Relaxed structures: NbS2

Shear strain was applied to NbS2 between [1-100] and [0001]. The strain is the decrease of the right angle between them, in hundredths of a radian. Only the atoms relaxed in the strained cells.

NbS2 (P63/mmc), +2.25% shear strain between [1-100] and [0001], relaxed in r2SCAN+D3(BJ) (our DFT code):
{"group": "C2/m", "cell": {"a": 5.774, "b": 3.333, "c": 11.949, "beta": 91.29}, "sites": [["Nb", "4i", 0.0009, 0, 0.75], ["S", "4i", 0.1622, 0.5, 0.6201], ["S", "4i", 0.173, 0.5, 0.8798]]}

NbS2 (P63/mmc), +2.25% shear strain between [1-100] and [0001], relaxed in rVV10 (our DFT code):
{"group": "C2/m", "cell": {"a": 5.847, "b": 3.376, "c": 11.994, "beta": 91.29}, "sites": [["Nb", "4i", 0.001, 0, 0.75], ["S", "4i", 0.1623, 0.5, 0.6189], ["S", "4i", 0.173, 0.5, 0.8811]]}

NbS2 (P63/mmc), +2.25% shear strain between [1-100] and [0001], relaxed in LDA (VASP):
{"group": "C2/m", "cell": {"a": 5.68, "b": 3.279, "c": 11.382, "beta": 91.29}, "sites": [["Nb", "4i", 0.0004, 0, 0.7499], ["S", "4i", 0.1617, 0.5, 0.6136], ["S", "4i", 0.1725, 0.5, 0.8862]]}

NbS2 (P63/mmc), +2.25% shear strain between [1-100] and [0001], relaxed in HSE06+D3(BJ) (our DFT code):
{"group": "C2/m", "cell": {"a": 5.669, "b": 3.273, "c": 11.434, "beta": 91.29}, "sites": [["Nb", "4i", 0.0007, 0, 0.7499], ["S", "4i", 0.1621, 0.5, 0.6142], ["S", "4i", 0.1725, 0.5, 0.8857]]}

NbS2 (P63/mmc), +4.5% shear strain between [1-100] and [0001], relaxed in r2SCAN+D3(BJ) (our DFT code):
{"group": "C2/m", "cell": {"a": 5.775, "b": 3.333, "c": 11.951, "beta": 92.58}, "sites": [["Nb", "4i", 0.0046, 0, 0.7496], ["S", "4i", 0.1605, 0.5, 0.6198], ["S", "4i", 0.1822, 0.5, 0.8795]]}

NbS2 (P63/mmc), +4.5% shear strain between [1-100] and [0001], relaxed in rVV10 (our DFT code):
{"group": "C2/m", "cell": {"a": 5.849, "b": 3.376, "c": 11.996, "beta": 92.58}, "sites": [["Nb", "4i", 0.0044, 0, 0.7496], ["S", "4i", 0.1603, 0.5, 0.6185], ["S", "4i", 0.1821, 0.5, 0.8808]]}

NbS2 (P63/mmc), +4.5% shear strain between [1-100] and [0001], relaxed in LDA (VASP):
{"group": "C2/m", "cell": {"a": 5.681, "b": 3.279, "c": 11.385, "beta": 92.58}, "sites": [["Nb", "4i", 0.0019, 0, 0.75], ["S", "4i", 0.1576, 0.5, 0.6138], ["S", "4i", 0.1794, 0.5, 0.8863]]}

NbS2 (P63/mmc), +4.5% shear strain between [1-100] and [0001], relaxed in HSE06+D3(BJ) (our DFT code):
{"group": "C2/m", "cell": {"a": 5.67, "b": 3.273, "c": 11.436, "beta": 92.58}, "sites": [["Nb", "4i", 0.0034, 0, 0.7502], ["S", "4i", 0.1596, 0.5, 0.6145], ["S", "4i", 0.1807, 0.5, 0.8858]]}

NbS2 (P63/mmc), +6.75% shear strain between [1-100] and [0001], relaxed in r2SCAN+D3(BJ) (our DFT code):
{"group": "C2/m", "cell": {"a": 5.777, "b": 3.333, "c": 11.955, "beta": 93.87}, "sites": [["Nb", "4i", 0.0147, 0, 0.7486], ["S", "4i", 0.1647, 0.5, 0.6187], ["S", "4i", 0.1987, 0.5, 0.8785]]}

NbS2 (P63/mmc), +6.75% shear strain between [1-100] and [0001], relaxed in rVV10 (our DFT code):
{"group": "C2/m", "cell": {"a": 5.85, "b": 3.376, "c": 12.0, "beta": 93.87}, "sites": [["Nb", "4i", 0.0147, 0, 0.7486], ["S", "4i", 0.1647, 0.5, 0.6175], ["S", "4i", 0.1986, 0.5, 0.8798]]}

NbS2 (P63/mmc), +6.75% shear strain between [1-100] and [0001], relaxed in LDA (VASP):
{"group": "C2/m", "cell": {"a": 5.683, "b": 3.279, "c": 11.389, "beta": 93.87}, "sites": [["Nb", "4i", 0.006, 0, 0.7492], ["S", "4i", 0.1561, 0.5, 0.613], ["S", "4i", 0.1894, 0.5, 0.8856]]}

NbS2 (P63/mmc), +6.75% shear strain between [1-100] and [0001], relaxed in HSE06+D3(BJ) (our DFT code):
{"group": "C2/m", "cell": {"a": 5.671, "b": 3.273, "c": 11.44, "beta": 93.87}, "sites": [["Nb", "4i", 0.0111, 0, 0.7486], ["S", "4i", 0.1616, 0.5, 0.6131], ["S", "4i", 0.195, 0.5, 0.8844]]}

NbS2 (P63/mmc), +6.75% shear strain between [1-100] and [0001], relaxed in rev-vdW-DF2 (CP2K):
{"group": "C2/m", "cell": {"a": 5.79, "b": 3.341, "c": 11.87, "beta": 93.87}, "sites": [["Nb", "4i", 0.0122, 0, 0.7488], ["S", "4i", 0.1623, 0.5, 0.6161], ["S", "4i", 0.196, 0.5, 0.8816]]}
